Relaxed structures from a DFT study of B on F's site in CaF2 (Fm-3m)

They can include metastable forms and reference structures, such as a clean host or a free molecule. Learned potentials proposed many of the starting structures, and made any amorphous part.

A periodic cell (BCa39F77, charge +4), relaxed in r2SCAN:
117
Lattice="-8.1575 5.4383 8.1575 -8.1575 -8.1575 5.4383 8.1575 5.4383 8.1575" pbc="T T T"
F -1.362 -1.392 1.362
Ca -2.807 -0.093 2.699
F 1.123 1.21 2.866
F -4.02 -3.992 3.915
F -4.139 -1.383 4.055
F -1.392 -1.38 4.073
F -4.083 1.343 4.058
F -1.401 1.285 4.164
Ca -5.327 -5.308 5.002
Ca -2.728 -2.708 5.403
Ca -5.47 -0.025 5.375
Ca -2.808 2.672 5.503
Ca -0.124 -0.142 5.555
Ca 2.921 2.738 5.585
F 1.364 1.355 6.507
F 1.381 4.104 6.5
F -7.061 -5.376 6.635
F -4.283 -4.109 6.702
F -1.337 4.04 6.745
F -6.793 -1.676 6.75
F -1.414 -1.417 6.845
F -4.054 -1.328 6.76
F -6.807 1.235 6.783
F -4.123 1.329 6.797
F -1.376 1.335 6.808
F -6.832 4.012 6.805
F -4.105 4.041 6.812
F 4.112 4.105 6.839
B -6.304 -5.899 7.705
Ca -8.161 -0.046 8.136
Ca -5.481 2.666 8.126
Ca 0.019 2.696 8.076
Ca -2.631 5.314 8.053
Ca -8.893 -5.432 8.159
Ca -5.24 -2.558 8.157
Ca -2.719 0.032 8.177
F -6.259 -4.881 8.668
F 1.343 1.354 9.437
F -1.33 4.04 9.449
F 1.336 4.097 9.368
F -4.085 -4.025 9.546
F -6.781 -1.574 9.495
F -1.366 -1.351 9.525
F -9.525 -1.339 9.499
F -4.059 -1.286 9.532
F -9.494 1.343 9.502
F -6.819 1.329 9.511
F -4.1 1.418 9.511
F -1.336 1.357 9.489
F 4.053 4.081 9.471
F -6.782 4.185 9.531
F -4.018 4.168 9.504
F -9.502 -3.981 9.581
Ca -10.839 0.026 10.816
Ca -0.03 -0.01 10.85
Ca -2.679 2.664 10.836
Ca 2.676 2.787 10.755
Ca -0.062 5.466 10.809
Ca -2.698 -2.678 10.901
Ca -5.467 0.029 10.889
Ca -8.193 2.694 10.882
Ca -8.241 -2.584 10.96
Ca -5.316 5.008 11.036
F 1.297 4.104 12.14
F -4.115 -1.361 12.2
F -1.355 -1.362 12.233
F -6.838 -1.303 12.24
F -4.119 1.34 12.221
F -1.38 1.346 12.197
F -9.532 1.362 12.241
F -6.82 1.404 12.25
F 1.326 1.427 12.228
F -1.417 4.132 12.158
F -4.276 6.72 12.209
F -1.454 6.818 12.23
F 1.313 6.776 12.208
F -12.179 -1.398 12.327
F -9.543 -1.333 12.263
F -4.008 3.92 12.345
F -6.831 4.118 12.341
Ca -0.13 2.824 13.433
Ca -2.804 -0.003 13.506
Ca -5.463 -2.673 13.564
Ca -8.208 0.048 13.614
Ca -2.719 5.423 13.626
Ca -0.007 8.101 13.586
Ca -5.463 2.646 13.692
F -4.109 -1.36 14.94
F -1.415 -1.443 14.884
F -6.902 -1.35 14.926
F -1.396 1.448 14.873
F -1.37 4.084 14.924
F -1.39 9.47 14.923
F -9.86 -1.368 14.963
F -6.846 1.345 14.992
F -4.067 1.339 14.982
F -9.61 1.355 14.982
F -6.839 4.063 15.028
F -4.121 4.09 14.984
F -4.049 6.777 14.972
F -1.354 6.765 14.958
F -13.283 -0.985 15.338
Ca -0.103 10.753 16.215
Ca -5.474 -0.024 16.319
Ca -2.801 2.807 16.322
Ca -5.458 5.411 16.328
Ca -2.7 8.128 16.334
Ca -10.852 0.086 16.4
Ca -8.167 2.702 16.372
F -4.099 6.789 17.633
F -6.799 1.336 17.696
F -4.048 1.338 17.677
F -9.53 1.367 17.704
F -4.109 4.08 17.738
F -6.796 4.067 17.76
Ca -5.455 2.655 19.04
F -6.779 4.039 20.545

A periodic cell (BCa20F39, charge -3, atomic moments summing to 0.5 μB), relaxed in r2SCAN:
60
Lattice="-2.7192 5.4383 8.1575 8.1575 5.4383 2.7192 -8.1575 5.4383 -2.7192" pbc="T T T"
B -6.761 6.816 -1.33
Ca 0.031 0.061 0.016
Ca -2.767 2.773 -0.038
Ca -5.541 5.484 -0.008
Ca -2.755 8.211 -0.037
F -1.418 4.143 1.293
F 1.301 4.302 1.321
F -4.011 6.812 1.342
F -1.365 6.821 1.259
F 1.334 6.815 1.316
F 1.332 9.322 1.324
F -1.433 9.517 1.331
F -4.097 4.057 1.377
F 4.023 6.855 1.408
F -4.088 9.563 1.362
F -6.735 6.687 1.719
Ca 0.016 2.695 2.653
Ca -2.733 5.448 2.66
Ca 2.657 5.424 2.696
Ca -5.442 8.17 2.656
Ca -0.037 8.195 2.655
Ca -2.713 10.919 2.687
F -1.415 6.846 3.906
F -4.095 6.804 4.029
F 1.27 6.788 4.013
F 6.478 6.853 4.024
F -9.516 9.466 4.019
F -6.786 9.534 4.034
F -4.097 9.54 4.03
F -4.096 12.268 4.041
F -1.424 4.142 4.06
F 1.321 4.1 4.108
F 3.923 6.797 4.085
F 1.291 9.434 4.093
F -1.425 9.531 4.057
F -1.41 12.262 4.107
Ca -0.037 5.44 5.41
Ca -2.764 8.169 5.397
Ca 2.671 8.179 5.41
Ca -5.465 10.903 5.37
Ca -0.036 10.853 5.413
Ca -2.721 13.628 5.412
F -1.487 6.737 6.444
F -6.422 12.426 6.581
F 1.347 6.813 6.668
F -4.17 6.852 6.734
F -4.109 9.547 6.726
F -1.389 9.517 6.73
F -3.936 12.225 6.728
F 4.06 9.536 6.766
F -6.773 9.569 6.771
F 1.389 9.594 6.755
F -1.303 12.236 6.776
F 1.39 12.31 6.939
Ca -2.72 10.881 8.105
Ca -0.005 8.154 8.197
Ca 2.706 10.906 8.151
Ca -0.006 13.648 8.153
F 4.044 9.503 9.446
F 1.374 9.653 9.512

A periodic cell (BCa20F39, charge +1, atomic moments summing to 0.6 μB), relaxed in r2SCAN:
60
Lattice="-2.7192 5.4383 8.1575 8.1575 5.4383 2.7192 -8.1575 5.4383 -2.7192" pbc="T T T"
F -4.237 4.077 -1.294
B -7.226 6.443 -1.278
F -4.076 6.77 -1.28
Ca -2.772 2.796 -0.03
Ca 0.011 5.421 0.041
Ca -2.723 8.114 0.021
Ca -5.325 5.527 0.235
F -1.335 9.457 1.269
F -1.344 3.925 1.439
F -4.027 4.085 1.43
F 4.051 4.055 1.393
F -1.331 6.723 1.39
F 4.074 6.787 1.374
F 1.367 7.042 1.368
F -4.032 9.525 1.401
F -0.609 1.095 1.52
F 1.366 4.214 1.462
F -3.987 6.839 1.497
F 1.102 10.353 1.523
F -6.744 6.841 1.579
Ca -2.659 5.409 2.802
Ca 2.8 5.474 2.767
Ca -5.362 8.177 2.824
Ca -0.021 8.166 2.761
Ca -2.664 10.814 2.758
Ca 0.1 2.873 2.943
F -1.305 6.819 4.069
F 1.437 6.809 4.1
F 4.318 6.802 4.104
F -9.492 9.38 4.133
F -6.764 9.515 4.137
F -4.033 9.526 4.135
F -1.338 9.509 4.108
F 1.403 9.497 4.066
F -4.083 12.171 4.08
F -1.339 12.243 4.053
F -1.333 4.119 4.218
F 1.471 4.148 4.195
F -4.044 6.755 4.169
Ca -2.713 13.488 5.417
Ca 0.071 5.469 5.484
Ca 2.75 8.139 5.475
Ca -2.724 8.162 5.47
Ca 0.021 10.836 5.46
Ca -5.462 10.886 5.486
F -1.409 6.716 6.659
F -4.185 6.806 6.849
F -4.121 9.526 6.834
F 1.348 9.478 6.796
F 4.107 9.474 6.795
F -4.059 12.193 6.826
F -1.334 12.153 6.8
F 1.39 12.211 6.849
F 1.35 6.811 6.864
F -1.378 9.46 6.854
Ca 2.663 10.821 8.133
Ca 0.071 13.534 8.115
Ca -0.066 8.114 8.237
F 3.969 9.369 9.369
Ca 5.303 10.719 10.466

A periodic cell (BCa20F39, charge +4), relaxed in r2SCAN:
60
Lattice="-2.7192 5.4383 8.1575 8.1575 5.4383 2.7192 -8.1575 5.4383 -2.7192" pbc="T T T"
F -4.211 4.005 -1.401
B -7.302 6.341 -1.3
F -4.204 6.778 -1.312
F -6.664 6.987 -0.245
Ca -2.745 2.741 -0.141
Ca -0.035 5.459 0.024
Ca -2.802 8.065 0.043
Ca -5.105 5.255 0.162
F -1.408 4.022 1.334
F 1.356 7.064 1.339
F -1.353 9.449 1.295
F -3.957 3.963 1.424
F 1.36 4.141 1.405
F 4.127 4.168 1.414
F -4.052 9.521 1.375
F -0.531 1.153 1.466
F -1.399 6.748 1.5
F -4.189 6.773 1.463
F 1.119 10.402 1.486
Ca 2.802 5.509 2.708
Ca -2.73 10.821 2.746
Ca -2.753 5.471 2.829
Ca -5.326 8.28 2.797
Ca -0.145 3.149 2.864
Ca -0.069 8.069 2.85
F 4.35 6.76 3.998
F 1.386 9.617 4
F -4.097 12.2 4.038
F -1.198 12.29 3.977
F 1.404 4.032 4.145
F 1.436 6.775 4.086
F -4.071 6.861 4.13
F -9.509 9.508 4.137
F -6.757 9.521 4.109
F -1.398 9.508 4.055
F -4.074 9.593 4.117
F -1.429 4.206 4.238
F -1.32 6.838 4.427
Ca 2.754 8.13 5.438
Ca -2.815 8.265 5.435
Ca -0.107 10.75 5.445
Ca -2.753 13.46 5.362
Ca 0.133 5.41 5.48
Ca -5.485 10.923 5.456
F 1.349 12.229 6.432
F 4.08 9.505 6.75
F 1.382 9.557 6.722
F -1.392 12.136 6.743
F -4.002 6.751 6.831
F 1.233 6.863 6.836
F -1.36 9.35 6.829
F -4.137 9.543 6.796
F -4.124 12.189 6.855
Ca 2.697 10.889 8.006
Ca 0.076 13.465 7.97
Ca 0.203 8.396 8.207
F -1.437 6.768 8.309
F 3.862 9.266 9.263
F 1.403 12.232 9.348
Ca 5.072 10.445 10.474

A periodic cell (BCa20F39, charge +4), relaxed in HSE06:
60
Lattice="-2.7192 5.4383 8.1575 8.1575 5.4383 2.7192 -8.1575 5.4383 -2.7192" pbc="T T T"
F -5.693 6.605 -1.491
B -6.74 7.248 -0.859
Ca -2.676 2.748 -0.14
Ca -5.292 5.003 0.143
Ca -2.717 8.282 0.112
F -6.692 7.001 0.517
F -4.181 6.736 1.201
F 0.161 1.383 1.433
F -3.927 3.948 1.426
F -1.293 4.08 1.354
F 1.338 6.505 1.367
F -1.414 6.902 1.395
F 1.405 9.432 1.36
F -4.106 9.525 1.398
F -1.339 9.693 1.357
F 1.485 3.177 1.598
Ca -5.41 8.222 2.735
Ca 2.857 5.533 2.787
Ca -2.797 5.579 2.753
Ca 0.025 8.136 2.76
Ca -2.722 10.77 2.815
Ca -0.397 3.151 3.083
F 4.451 6.753 4.029
F -9.469 9.435 4.039
F -1.319 12.29 3.992
F 1.282 4.15 4.073
F -4.122 6.83 4.097
F -1.299 6.853 4.129
F 1.521 6.856 4.123
F -4.042 9.447 4.073
F -6.778 9.519 4.055
F -1.364 9.499 4.142
F 1.337 9.587 4.125
F -4.023 12.178 4.072
F -1.613 4.327 4.285
Ca -5.357 10.755 5.328
Ca 0.048 5.533 5.522
Ca -2.701 8.113 5.487
Ca 2.833 8.129 5.478
Ca -0.145 10.857 5.464
Ca -2.873 13.585 5.462
F 1.266 12.286 6.501
F 1.416 9.636 6.685
F -4.044 9.511 6.758
F 4.024 9.528 6.803
F -6.722 9.574 6.762
F -4.461 12.238 6.816
F -1.545 12.242 6.752
F -4.042 6.735 6.932
F -1.308 6.815 6.91
F 1.466 6.827 6.919
F -1.39 9.594 6.935
Ca 0.161 8.339 7.824
Ca -2.675 16.076 7.957
Ca 2.717 10.903 8.125
Ca -2.908 11.006 8.085
Ca -0.018 13.524 8.066
F 1.365 12.262 9.425
F 1.279 9.409 9.489
F 4.007 9.473 9.497

A periodic cell (BCa20F39, charge +3, net moment 1 μB), relaxed in HSE06:
60
Lattice="-2.7192 5.4383 8.1575 8.1575 5.4383 2.7192 -8.1575 5.4383 -2.7192" pbc="T T T"
B -7.109 6.591 -1.744
F -6.851 5.239 -1.458
F -4.267 4.078 -1.345
F -4.229 6.848 -1.313
Ca -2.792 2.795 -0.1
Ca -0.017 5.423 0.003
Ca -2.787 8.046 0.031
Ca -5.263 5.433 0.217
F -0.327 1.357 1.209
F -6.788 6.834 1.212
F 1.333 7.065 1.327
F -4.06 9.483 1.348
F -1.327 9.468 1.315
F -1.361 3.947 1.391
F -4.028 4.036 1.392
F 1.397 4.156 1.385
F -1.352 6.713 1.488
F -4.023 6.771 1.461
Ca 2.798 5.506 2.707
Ca -5.418 8.16 2.711
Ca -2.693 5.393 2.811
Ca -2.812 10.767 2.769
Ca 0.032 2.963 2.895
Ca -0.09 8.029 2.864
F -1.397 12.246 3.85
F 1.357 9.486 3.897
F 4.343 6.765 4.025
F 1.431 4.151 4.135
F -4.063 6.809 4.1
F 1.43 6.774 4.085
F -9.577 9.472 4.129
F -6.809 9.502 4.099
F -4.146 9.514 4.1
F -1.423 9.489 4.058
F -4.176 12.164 4.051
F -1.339 4.11 4.198
F -1.341 6.798 4.423
Ca -0.023 10.867 5.297
Ca -2.766 13.437 5.326
Ca 2.747 8.133 5.406
Ca -2.831 8.239 5.433
Ca 0.106 5.398 5.48
Ca -5.544 10.893 5.465
F 4.098 9.478 6.742
F 1.398 9.581 6.651
F -1.382 12.151 6.686
F 1.341 12.224 6.656
F -4.081 6.715 6.811
F 1.229 6.86 6.819
F -1.361 9.406 6.777
F -4.159 9.51 6.796
F -4.139 12.143 6.847
F -1.445 6.766 7.75
Ca 2.687 10.906 8.012
Ca 0.045 13.495 8.021
Ca 0.195 8.438 8.143
F 3.863 9.24 9.265
F 1.374 12.27 9.414
F 1.402 9.629 9.527
Ca 5.037 10.441 10.488

A periodic cell (BCa20F39, charge +2), relaxed in HSE06:
60
Lattice="-2.7192 5.4383 8.1575 8.1575 5.4383 2.7192 -8.1575 5.4383 -2.7192" pbc="T T T"
B -7.074 6.613 -1.677
F -6.912 5.13 -1.513
F -4.253 4.099 -1.361
F -4.042 6.829 -1.327
Ca -2.803 2.818 -0.086
Ca -0.006 5.444 0.001
Ca -2.746 8.06 0.034
Ca -5.338 5.536 0.136
F -0.412 1.267 1.176
F 1.312 7.17 1.323
F -1.344 9.449 1.315
F -1.355 3.939 1.366
F -4.07 4.085 1.359
F 4.107 4.164 1.407
F 1.4 4.334 1.403
F -6.789 6.831 1.403
F -4.029 6.799 1.438
F -4.045 9.502 1.374
F -1.35 6.711 1.486
Ca 2.812 5.521 2.74
Ca -5.407 8.155 2.741
Ca 0.126 2.894 2.82
Ca -2.695 5.374 2.774
Ca -2.775 10.78 2.775
Ca -0.088 8.063 2.858
F 1.346 9.507 3.924
F -1.376 12.228 3.872
F -4.16 12.179 4.042
F -1.31 4.096 4.129
F 1.456 4.139 4.132
F -4.055 6.786 4.098
F 1.425 6.789 4.082
F 4.346 6.792 4.053
F -9.583 9.446 4.057
F -6.795 9.512 4.095
F -4.113 9.509 4.111
F -1.415 9.487 4.085
F -1.342 6.796 4.403
Ca -2.724 13.455 5.31
Ca 2.727 8.163 5.41
Ca -0.012 10.858 5.36
Ca 0.096 5.379 5.458
Ca -2.825 8.214 5.462
Ca -5.508 10.905 5.454
F 4.101 9.479 6.73
F 1.373 9.551 6.706
F -1.351 12.155 6.705
F 1.355 12.229 6.749
F -4.139 6.715 6.783
F 1.226 6.843 6.809
F -1.378 9.394 6.809
F -4.157 9.514 6.795
F -4.061 12.161 6.828
F -1.507 6.691 7.684
Ca 2.663 10.881 8.042
Ca 0.043 13.539 8.046
Ca 0.117 8.347 8.247
F 3.879 9.256 9.262
F 1.343 12.275 9.459
Ca 5.062 10.471 10.491

A periodic cell (BCa20F39, charge +1, net moment 1 μB), relaxed in HSE06:
60
Lattice="-2.7192 5.4383 8.1575 8.1575 5.4383 2.7192 -8.1575 5.4383 -2.7192" pbc="T T T"
F -4.112 6.721 -1.307
B -6.815 6.794 -0.803
Ca -2.645 2.628 -0.025
Ca -5.176 5.077 -0.014
Ca -0.027 5.486 -0.004
Ca -2.757 8.151 0.011
F -6.836 6.777 0.597
F -1.464 4.216 1.319
F -3.991 3.935 1.428
F 4.056 4.044 1.37
F 1.299 4.187 1.377
F -4.237 6.729 1.402
F 1.343 6.8 1.366
F -1.428 6.852 1.394
F 1.433 9.399 1.354
F -4.073 9.504 1.373
F -1.34 9.542 1.358
Ca -0.262 3.087 2.736
Ca 2.714 5.439 2.712
Ca 0.006 8.16 2.723
Ca -2.669 10.9 2.716
Ca -2.798 5.529 2.767
Ca -5.371 8.261 2.779
F 4.116 6.747 4.043
F 1.307 4.02 4.125
F 1.374 6.793 4.103
F 6.882 6.846 4.123
F -4.104 6.851 4.125
F -1.351 6.853 4.12
F -9.506 9.492 4.082
F -6.775 9.541 4.095
F -1.345 9.548 4.08
F -4.035 9.553 4.091
F 1.408 9.576 4.109
F -4.027 12.241 4.074
F -1.26 12.34 4.109
F -1.48 4.235 4.158
Ca -5.403 10.879 5.443
Ca 0.004 5.483 5.505
Ca 2.732 8.126 5.474
Ca -2.708 8.159 5.477
Ca -0.071 10.812 5.47
Ca -2.743 13.603 5.464
F 1.349 12.246 6.537
F -6.671 9.37 6.744
F -4.057 6.74 6.808
F 1.385 6.819 6.841
F -4.042 9.504 6.806
F -1.361 9.509 6.815
F 1.331 9.524 6.811
F 4.036 9.529 6.811
F -4.109 12.246 6.808
F -1.38 12.212 6.796
F -1.348 6.792 6.882
Ca 2.713 10.851 8.143
Ca 0.009 13.541 8.097
Ca -2.705 16.237 8.131
Ca -0.003 8.191 8.164
F 1.355 12.178 9.432
F 4.057 9.494 9.525

A periodic cell (BCa20F39, net moment 2 μB), relaxed in HSE06:
60
Lattice="-2.7192 5.4383 8.1575 8.1575 5.4383 2.7192 -8.1575 5.4383 -2.7192" pbc="T T T"
B -6.801 6.797 -0.773
Ca -2.708 2.654 -0.045
Ca -5.19 5.181 -0.039
Ca -2.718 8.153 -0.003
Ca 0.03 10.88 0.093
F -6.806 6.794 0.795
F -1.456 4.205 1.302
F 1.282 4.216 1.349
F 1.452 9.36 1.344
F -4.01 3.966 1.418
F 4.07 4.055 1.376
F -4.136 6.751 1.389
F -1.385 6.846 1.381
F 1.353 6.798 1.354
F -4.078 9.507 1.352
F -1.35 9.538 1.372
Ca -0.253 2.979 2.7
Ca 2.681 5.423 2.705
Ca -2.768 5.51 2.75
Ca -5.404 8.214 2.695
Ca 0.019 8.173 2.713
Ca -2.706 10.898 2.707
F 4.005 6.759 4.041
F 1.293 4.06 4.106
F -1.463 4.206 4.14
F -4.103 6.831 4.103
F -1.366 6.844 4.109
F 1.326 6.796 4.095
F 6.642 6.871 4.09
F -9.51 9.514 4.094
F -6.771 9.518 4.062
F -4.05 9.519 4.054
F -1.355 9.538 4.074
F 1.41 9.54 4.104
F -4.048 12.245 4.065
F -1.327 12.31 4.109
Ca -0.037 10.82 5.423
Ca -5.379 10.867 5.411
Ca -0.011 5.475 5.497
Ca 2.704 8.133 5.466
Ca -2.707 8.153 5.471
Ca -2.728 13.622 5.468
F 1.368 12.231 6.563
F -6.693 9.396 6.719
F -4.065 6.768 6.802
F 1.37 6.797 6.828
F -4.046 9.51 6.783
F -1.348 9.508 6.795
F 1.341 9.517 6.818
F 4.047 9.524 6.808
F -6.614 12.14 6.811
F -1.334 12.219 6.781
F -4.016 12.251 6.788
F -1.355 6.8 6.877
Ca -2.72 10.914 8.135
Ca 2.72 10.85 8.147
Ca 0.012 13.55 8.09
Ca -0.017 8.139 8.26
F 1.349 12.183 9.429
F 4.068 9.515 9.533

A periodic cell (BCa20F39, charge -1, net moment 3 μB), relaxed in HSE06:
60
Lattice="-2.7192 5.4383 8.1575 8.1575 5.4383 2.7192 -8.1575 5.4383 -2.7192" pbc="T T T"
B -6.797 6.799 -1.362
Ca -2.711 2.709 0.001
Ca -5.399 5.396 0.038
Ca -2.727 8.148 -0.009
F -1.359 6.798 1.321
F -1.386 9.503 1.344
F -4.047 4.039 1.392
F -1.373 4.104 1.362
F 1.359 4.223 1.356
F -4.062 6.79 1.379
F 1.359 6.802 1.357
F 4.077 6.798 1.39
F 1.359 9.38 1.356
F -4.087 9.508 1.358
F -6.794 6.802 1.535
Ca 2.7 5.435 2.716
Ca -2.717 5.45 2.714
Ca -5.445 8.162 2.723
Ca -0.001 8.166 2.697
Ca -2.727 10.878 2.708
Ca -0.042 2.769 2.754
F -1.375 6.819 3.997
F -1.396 4.125 4.108
F 1.347 4.097 4.103
F -4.079 6.801 4.076
F 1.325 6.802 4.075
F 4 6.784 4.09
F 6.619 6.796 4.079
F -9.524 9.496 4.063
F -6.796 9.533 4.083
F -4.079 9.519 4.075
F -1.362 9.534 4.067
F 1.364 9.496 4.088
F -4.079 12.237 4.075
F -1.383 12.253 4.092
Ca -0.005 5.454 5.443
Ca -2.712 8.162 5.428
Ca 2.718 8.152 5.433
Ca -5.43 10.878 5.442
Ca 0.004 10.893 5.427
Ca -2.718 13.59 5.438
F -1.363 6.802 6.616
F -4.096 6.79 6.772
F 1.382 6.815 6.779
F -6.771 9.502 6.806
F -4.07 9.509 6.792
F -1.346 9.536 6.767
F 4.079 9.519 6.795
F 1.396 9.564 6.761
F -6.619 12.233 6.793
F -4.002 12.223 6.779
F -1.326 12.24 6.796
F 1.374 12.258 6.872
Ca 0.04 8.208 8.114
Ca -2.701 10.874 8.154
Ca 2.717 10.888 8.156
Ca 0 13.604 8.173
F 1.371 9.542 9.508
F 4.045 9.478 9.478
Ca 5.399 10.835 10.832

A periodic cell (BCa20F39, charge -2, net moment 2 μB), relaxed in HSE06:
60
Lattice="-2.7192 5.4383 8.1575 8.1575 5.4383 2.7192 -8.1575 5.4383 -2.7192" pbc="T T T"
B -7.258 6.795 -1.319
Ca -2.653 2.639 0.007
Ca -5.508 5.493 -0.048
Ca -2.741 8.159 0.019
Ca 0.016 5.404 0.052
F -1.373 6.696 1.343
F -1.413 4.016 1.446
F -4.084 4.101 1.374
F 4.047 4.088 1.394
F -4.098 6.824 1.358
F 1.359 6.806 1.383
F 4.031 6.85 1.38
F -1.315 9.282 1.403
F 1.42 9.361 1.4
F -4.086 9.495 1.428
F 1.375 4.282 1.476
F -6.813 6.896 1.617
Ca -2.605 10.894 2.6
Ca -2.757 5.453 2.696
Ca 0.051 8.159 2.738
Ca 2.812 5.497 2.789
Ca -5.412 8.191 2.783
Ca 0.05 2.912 2.917
F 5.805 5.839 3.1
F -4.073 6.817 4.015
F -1.362 6.848 4.004
F 1.345 6.847 4.125
F -9.524 9.492 4.075
F -6.79 9.549 4.128
F -4.041 9.564 4.096
F -1.335 9.58 4.091
F 1.353 9.553 4.137
F -4.083 12.26 4.13
F -1.413 12.319 4.069
F -1.409 4.195 4.176
F 1.423 4.206 4.207
F 3.984 6.922 4.239
Ca -2.678 8.208 5.411
Ca -2.729 13.577 5.44
Ca 0.006 5.502 5.496
Ca 2.692 8.226 5.501
Ca -5.41 10.894 5.476
Ca 0.005 10.915 5.458
F -1.336 6.842 6.617
F -4.045 6.87 6.564
F 1.372 6.828 6.837
F -6.737 9.513 6.816
F -4.054 9.528 6.831
F -1.353 9.557 6.817
F 1.349 9.575 6.832
F 4.067 9.553 6.803
F -6.666 12.242 6.808
F -4.006 12.211 6.831
F -1.337 12.247 6.809
F 1.375 12.271 6.909
Ca 2.682 10.892 8.215
Ca 0.001 13.627 8.195
Ca -0.106 8.111 8.264
F 4.01 9.402 9.415
Ca 5.278 10.788 10.767

A periodic cell (BCa20F39, charge -3, net moment 1 μB), relaxed in HSE06:
60
Lattice="-2.7192 5.4383 8.1575 8.1575 5.4383 2.7192 -8.1575 5.4383 -2.7192" pbc="T T T"
F -4.093 6.784 -1.344
B -7.635 6.671 -1.244
Ca -2.562 2.636 0.014
Ca -5.655 5.519 -0.017
Ca -2.764 8.151 0.001
Ca 0.016 5.391 0.091
F -1.2 9.227 1.241
F -4.125 6.844 1.336
F 3.988 4.025 1.392
F -4.118 4.124 1.374
F -1.396 6.713 1.359
F 1.339 6.763 1.38
F 3.993 6.858 1.391
F -1.43 4.104 1.474
F 1.406 4.269 1.526
F 1.619 9.252 1.527
F -3.995 9.496 1.487
F -6.79 6.952 1.68
Ca -2.197 10.978 2.393
Ca -2.776 5.475 2.684
Ca 0.093 8.171 2.717
Ca 2.917 5.494 2.838
F 5.678 5.667 2.842
Ca -5.367 8.239 2.81
Ca 0.046 2.928 2.918
F -4.011 6.867 3.975
F -1.291 6.853 3.999
F -1.34 9.566 4.038
F 1.45 6.849 4.117
F -9.518 9.472 4.099
F -6.817 9.563 4.112
F -1.438 12.325 4.15
F -1.416 4.205 4.202
F 1.475 4.227 4.209
F 1.333 9.535 4.205
F -4.098 9.582 4.18
F -4.185 12.357 4.232
F 4.172 6.947 4.306
Ca -2.686 8.249 5.381
Ca 0.01 10.923 5.449
Ca 0.029 5.509 5.465
Ca 2.723 8.229 5.527
Ca -5.436 10.913 5.495
Ca -2.739 13.566 5.457
F -4.105 6.913 6.472
F -1.386 6.794 6.576
F 1.298 6.834 6.837
F -6.643 9.491 6.792
F -1.344 9.55 6.801
F 1.35 9.589 6.84
F 4.069 9.614 6.795
F -1.337 12.232 6.833
F -4.01 9.554 6.852
F -4.047 12.201 6.881
F 1.412 12.276 6.932
Ca 0.035 13.613 8.196
Ca -0.317 8.03 8.319
Ca 2.622 10.858 8.256
F 3.975 9.354 9.345
Ca 5.248 10.849 10.589

A periodic cell (BCa20F39, charge -4), relaxed in HSE06:
60
Lattice="-2.7192 5.4383 8.1575 8.1575 5.4383 2.7192 -8.1575 5.4383 -2.7192" pbc="T T T"
B -7.352 6.139 -1
Ca -5.264 5.307 -0.054
Ca -2.698 2.619 -0.036
Ca -0.026 5.382 -0.006
Ca -2.841 8.159 0.011
F -1.743 6.425 0.998
F 1.037 6.909 1.29
F -1.348 3.879 1.366
F 3.951 4.027 1.429
F -3.903 4.084 1.445
F 1.36 4.247 1.413
F -4.335 6.832 1.38
F -4.144 9.532 1.39
F -1.487 8.963 1.539
F -7.579 7.66 2.2
F 2.517 8.491 2.443
Ca -2.373 10.847 2.417
Ca -2.718 5.514 2.716
Ca -5.487 8.265 2.739
Ca 0.047 2.748 2.807
Ca 2.735 5.626 2.773
Ca 0.314 8.614 2.771
F 5.779 5.666 2.881
F -1.256 6.931 3.853
F -3.95 6.992 3.916
F -9.536 9.491 4.023
F -4.001 9.688 4.021
F -1.677 12.318 3.953
F -1.415 4.237 4.104
F 1.424 4.382 4.059
F -6.786 9.597 4.078
F 1.357 6.967 4.21
F -1.249 9.64 4.165
F -4.252 12.456 4.167
F 4.113 6.892 4.252
F 1.543 9.808 4.428
Ca -2.66 8.277 5.299
Ca 0.01 5.516 5.406
Ca -5.368 10.956 5.383
Ca -2.702 13.597 5.405
Ca 2.722 8.268 5.513
Ca 0.027 11.03 5.482
F -1.433 6.821 6.522
F -4.115 6.944 6.455
F -6.506 9.502 6.663
F -3.988 9.525 6.746
F -3.931 12.18 6.695
F -1.343 9.523 6.825
F 4.064 9.696 6.835
F -6.651 12.207 6.795
F -1.298 12.261 6.846
F 1.255 6.814 6.852
F 1.333 9.521 6.943
F 1.543 12.226 6.957
Ca -2.865 5.492 7.805
Ca 2.611 10.791 8.292
Ca -0.025 13.726 8.258
Ca -0.273 7.918 8.381
F 4.009 9.327 9.421
F 1.256 12.21 9.457

A periodic cell (BCa20F39, charge +4), relaxed in DD-RSH-CAM:
60
Lattice="-2.7192 5.4383 8.1575 8.1575 5.4383 2.7192 -8.1575 5.4383 -2.7192" pbc="T T T"
F -5.709 6.605 -1.49
B -6.734 7.24 -0.866
Ca -2.691 2.76 -0.146
Ca -5.296 5.006 0.149
Ca -2.704 8.288 0.118
F -6.686 7.001 0.483
F -4.177 6.737 1.214
F 4 3.971 1.336
F -1.294 4.086 1.349
F 0.192 1.379 1.427
F -3.935 3.943 1.429
F 1.339 6.505 1.369
F -1.414 6.9 1.397
F 1.405 9.43 1.363
F -4.105 9.523 1.401
F -1.34 9.699 1.357
F 1.49 3.144 1.597
Ca 2.864 5.542 2.796
Ca -2.796 5.572 2.763
Ca 0.018 8.133 2.766
Ca -5.405 8.228 2.754
Ca -2.735 10.767 2.823
Ca -0.392 3.145 3.079
F 4.448 6.75 4.024
F -9.465 9.434 4.037
F -1.319 12.284 3.997
F 1.283 4.143 4.078
F -4.124 6.83 4.099
F -1.3 6.854 4.129
F 1.52 6.855 4.121
F -4.041 9.447 4.077
F -6.778 9.526 4.056
F -1.37 9.501 4.141
F 1.326 9.58 4.127
F -4.024 12.184 4.072
F -1.607 4.321 4.279
Ca -5.348 10.755 5.32
Ca 0.041 5.529 5.517
Ca -2.702 8.112 5.481
Ca 2.826 8.135 5.485
Ca -0.154 10.846 5.477
Ca -2.866 13.596 5.458
F 1.256 12.293 6.501
F 1.416 9.643 6.69
F -4.046 9.512 6.757
F 4.024 9.529 6.806
F -6.721 9.585 6.766
F -4.447 12.241 6.815
F -1.541 12.246 6.755
F -4.046 6.742 6.932
F -1.307 6.817 6.906
F 1.464 6.825 6.911
F -1.396 9.589 6.932
Ca 0.16 8.336 7.82
Ca -2.68 16.073 7.944
Ca 2.726 10.897 8.124
Ca -2.913 11.016 8.077
Ca -0.013 13.532 8.063
F 1.366 12.262 9.423
F 4.008 9.472 9.498
